Computed properties of SnSc2Se2Te2 (C2)

SnSc2Se2Te2 was derived from SnSb2Se2Te2 (Imm2; itself made from GeSb2Te4 by substitution) by replacing Sb by Sc, then rearranging the Sn and Sc atoms into a pattern of space group C2.

How was it computed?
VASP relaxed the cell in r2SCAN, with PBE PAW potentials (Sc_sv, Se, Sn_d, Te), a 450 eV cutoff, Gaussian smearing of 0.02 eV. A copy was also relaxed with the hybrid HSE06 (VASP).

Computing times, on virtual CPUs of a shared Intel Xeon server
Method | k-points | One run
r2SCAN (VASP) | 4×4×3 | 7.2 min on 2 CPUs
revTPSS (VASP) | 4×4×3 | 18 min on 1 CPU
mTASK (VASP) | 4×4×3 | 30 min on 2 CPUs
HSE06 (VASP) | 3×3×2 | 13 min on 16 CPUs
LC-ωPBE (VASP) | 2×2×2 | 6 min on 8 CPUs
One run is the wall time to compute the 14-atom cell from scratch, at fixed geometry with those k-points, plus any analysis of its bands, orbitals and charges, which differs between methods. Semilocal runs correct the energies, forces and stresses of HSE06 (VASP) for a coarse k-mesh, and a single run's time leaves them out.

A machine-learned potential finds that this structure, once disturbed, distorts and gains at least 7 meV per atom. Spin-orbit coupling is left out of the properties listed below, though the crystal holds Te. The HSE06 k-mesh is coarse, which can put its gap about 0.05 eV off.

Where are the atoms?
The crystal is monoclinic, C2 (No. 5), with a = 8.371 Å, b = 11.624 Å, c = 8.193 Å, β = 90.8°. Its sites are Se 4c (0.269, 0.0130, 0.250), 2a (0, 0.2613, 0), 2b (0, 0.7377, 1/2); Sn 2a (0, 0.0163, 0), 2b (0, 0.9852, 1/2); Sc 2b (0, 0.5107, 1/2), 2a (0, 0.4906, 0), 4c (0.251, 0.2422, 0.250); Te 2a (0, 0.7433, 0), 2b (0, 0.2573, 1/2), 4c (0.238, 0.4936, 0.250).

What does the calculation predict?
Band gap (eV): r2SCAN gives 0.78, HSE06 gives 1.16
Formation energy (eV/atom): r2SCAN gives −1.174, HSE06 gives −1.166
Volume per atom (Å³): r2SCAN gives 28.47, HSE06 gives 28.32
Harmonic-mean electron mass (m_e): r2SCAN gives 0.507

In r2SCAN the gap is indirect; the valence edge is mainly Te p and Se p; the conduction edge is mainly Sc d. LC-ωPBE typically makes a semiconductor's gap 4.5 eV too wide. The hybrid LC-ωPBE in the program VASP disagrees on the band gap, giving 5.21 eV. PBEsol in the program VASP disagrees on the band gap, giving 0.42 eV. PBEsol in the program GPAW has no result, as it didn't converge within the allowed steps. GLLB-SC in the program GPAW has no result, as it didn't converge within the allowed steps.

What is known of its stability?
At 0 K, the machine-learned potential SevenNet-0+D3(BJ) finds a vibration that is very soft or unstable.